Relaxed structures: In6AlSb7

In In6AlSb7, one In atom in 12 (site 1 of 3) was replaced by Ga or Ge. All runs used one cell of 28 atoms, in which the atoms and the lattice relaxed.

Ga substituting for In (site 1 of 3) in In6AlSb7 (I-4m2), 1 in 12, relaxed in r2SCAN:
28
Lattice="-4.5732 4.5733 0 -4.5732 -4.5732 0 2.2866 -2.2866 22.6531" pbc="T T T"
Al -4.573 0 0.018
Al 0 0 0.013
Sb -4.586 -2.288 1.474
Sb -4.561 2.288 1.474
In -2.287 -2.287 3.122
In -2.287 2.287 3.173
Sb -6.859 0.024 4.806
Sb -2.287 -0.024 4.806
In -4.573 0 6.467
In 0 0 6.466
Sb -4.668 -2.287 8.13
Sb -4.478 2.287 8.13
In -2.287 -2.287 9.681
Ga -2.287 2.287 9.68
Sb -6.86 -0.096 11.231
Sb -2.286 0.096 11.231
In -4.573 0 12.895
In 0 0 12.896
Sb -4.548 -2.286 14.557
Sb -0.025 -2.287 14.557
In -2.287 -2.287 16.246
In -2.287 2.287 16.189
Sb -2.289 -4.588 17.878
Sb -2.285 0.015 17.878
In -4.573 0 19.533
In 0 0 19.541
Sb -4.57 -2.283 21.211
Sb -0.003 -2.29 21.211

Ga substituting for In (site 1 of 3) in In6AlSb7 (I-4m2), 1 in 12, relaxed in PBEsol (doubtful: it relaxed to a cell whose proportions differ from the given one's by over 8%):
28
Lattice="-4.5507 4.551 0 -4.5512 -4.5516 0 2.2753 -2.2755 22.543" pbc="T T T"
Al -4.551 0 0.019
Al 0 0 0.012
Sb -4.565 -2.277 1.469
Sb -4.536 2.277 1.469
In -2.276 -2.276 3.105
In -2.275 2.276 3.161
Sb -6.826 0.025 4.783
Sb -2.276 -0.025 4.783
In -4.551 0 6.435
In 0 0 6.434
Sb -4.645 -2.276 8.09
Sb -4.457 2.276 8.09
In -2.276 -2.276 9.634
Ga -2.275 2.276 9.633
Sb -6.827 -0.095 11.177
Sb -2.275 0.094 11.177
In -4.551 0 12.832
In 0 0 12.834
Sb -4.524 -2.275 14.486
Sb -0.027 -2.277 14.486
In -2.275 2.276 16.107
In -2.276 -2.276 16.17
Sb -2.278 -4.568 17.79
Sb -2.273 0.016 17.79
In -4.551 0 19.436
In 0 0 19.446
Sb -4.548 -2.271 21.104
Sb -0.003 -2.28 21.104

Ge substituting for In (site 1 of 3) in In6AlSb7 (I-4m2), 1 in 12, relaxed in r2SCAN:
28
Lattice="-4.5933 4.5907 0 -4.593 -4.5905 0 2.2966 -2.2954 22.7038" pbc="T T T"
Al -4.593 0 0.008
Al 0 0 0.006
Sb -4.599 -2.296 1.462
Sb -4.588 2.296 1.462
In -2.297 -2.295 3.117
In -2.297 2.295 3.141
Sb -6.889 0.013 4.791
Sb -2.298 -0.013 4.791
In -4.593 0 6.446
In 0 0 6.444
Sb -4.647 -2.296 8.119
Sb -4.539 2.296 8.119
In -2.297 -2.295 9.704
Ge -2.297 2.295 9.698
Sb -6.891 -0.059 11.287
Sb -2.296 0.059 11.287
In -4.593 0 12.958
In 0 0 12.96
Sb -4.577 -2.294 14.615
Sb -0.016 -2.297 14.615
In -2.297 -2.295 16.294
In -2.297 2.295 16.262
Sb -2.298 -4.598 17.933
Sb -2.295 0.008 17.933
In -4.593 0 19.588
In 0 0 19.592
Sb -4.592 -2.294 21.26
Sb -0.001 -2.297 21.26

Ge substituting for In (site 1 of 3) in In6AlSb7 (I-4m2), 1 in 12, relaxed in PBEsol (doubtful: it relaxed to a cell whose proportions differ from the given one's by over 8%):
28
Lattice="-4.5692 4.567 0 -4.5695 -4.5673 0 2.2846 -2.2835 22.5686" pbc="T T T"
Al -4.569 0 0.009
Al 0 0 0.006
Sb -4.577 -2.285 1.456
Sb -4.562 2.284 1.456
In -2.285 -2.284 3.097
In -2.285 2.284 3.128
Sb -6.852 0.015 4.764
Sb -2.286 -0.015 4.764
In -4.569 0 6.41
In 0 0 6.406
Sb -4.625 -2.285 8.072
Sb -4.514 2.285 8.072
In -2.285 -2.284 9.647
Ge -2.285 2.284 9.64
Sb -6.855 -0.062 11.218
Sb -2.283 0.062 11.218
In -4.569 0 12.879
In 0 0 12.882
Sb -4.551 -2.282 14.526
Sb -0.019 -2.285 14.526
In -2.285 -2.284 16.2
In -2.285 2.284 16.159
Sb -2.287 -4.578 17.824
Sb -2.283 0.011 17.824
In -4.569 0 19.469
In 0 0 19.475
Sb -4.568 -2.281 21.132
Sb -0.002 -2.286 21.132
